Relaxed structures: TaGe2

Films of TaGe2 with (0001) faces were cut to different thicknesses. Each has the bulk's composition, and bare surfaces. The in-plane lattice was held at the bulk's, and all atoms relaxed.

The (0001) surface of TaGe2 (P6222), 4.5 Å film, relaxed in r2SCAN (VASP):
6
Lattice="4.9719 0 0 -2.4859 4.3058 0 0 0 15.246" pbc="T T F"
Ge -0.156 1.345 6.36
Ge 2.642 2.96 6.36
Ta 2.486 0 6.824
Ta 1.243 2.153 8.422
Ge 3.885 0.808 8.886
Ge -1.399 3.498 8.886

The (0001) surface of TaGe2 (P6222), 6.7 Å film, relaxed in r2SCAN (VASP):
9
Lattice="4.9719 0 0 -2.4859 4.3058 0 0 0 17.492" pbc="T T F"
Ge 0.045 1.582 6.319
Ge 2.44 2.724 6.319
Ta 2.486 0 6.65
Ge 3.796 0.679 8.746
Ta 1.243 2.153 8.746
Ge -1.31 3.627 8.746
Ta -1.243 2.153 10.842
Ge 1.347 0.83 11.173
Ge 1.139 3.476 11.173

The (0001) surface of TaGe2 (P6222), 9.0 Å film, relaxed in r2SCAN (VASP):
12
Lattice="4.9719 0 0 -2.4859 4.3058 0 0 0 19.7381" pbc="T T F"
Ge 0.075 1.601 6.285
Ge 2.411 2.705 6.285
Ta 2.486 0 6.623
Ge 3.784 0.694 8.706
Ge -1.298 3.612 8.706
Ta 1.243 2.153 8.798
Ta -1.243 2.153 10.94
Ge 1.188 0.694 11.032
Ge 1.298 3.612 11.032
Ta 2.486 0 13.115
Ge -0.075 1.601 13.453
Ge 2.561 2.705 13.453

The (0001) surface of TaGe2 (P6222), 11.2 Å film, relaxed in r2SCAN (VASP):
15
Lattice="4.9719 0 0 -2.4859 4.3058 0 0 0 21.9841" pbc="T T F"
Ge 0.1 1.576 6.271
Ge 2.386 2.73 6.271
Ta 2.486 0 6.63
Ge 3.804 0.718 8.688
Ge -1.318 3.588 8.688
Ta 1.243 2.153 8.785
Ge 1.224 0.707 10.992
Ta -1.243 2.153 10.992
Ge 1.262 3.599 10.992
Ta 2.486 0 13.199
Ge -0.037 1.37 13.296
Ge 2.523 2.935 13.296
Ta 1.243 2.153 15.354
Ge 3.557 0.701 15.713
Ge -1.071 3.605 15.713
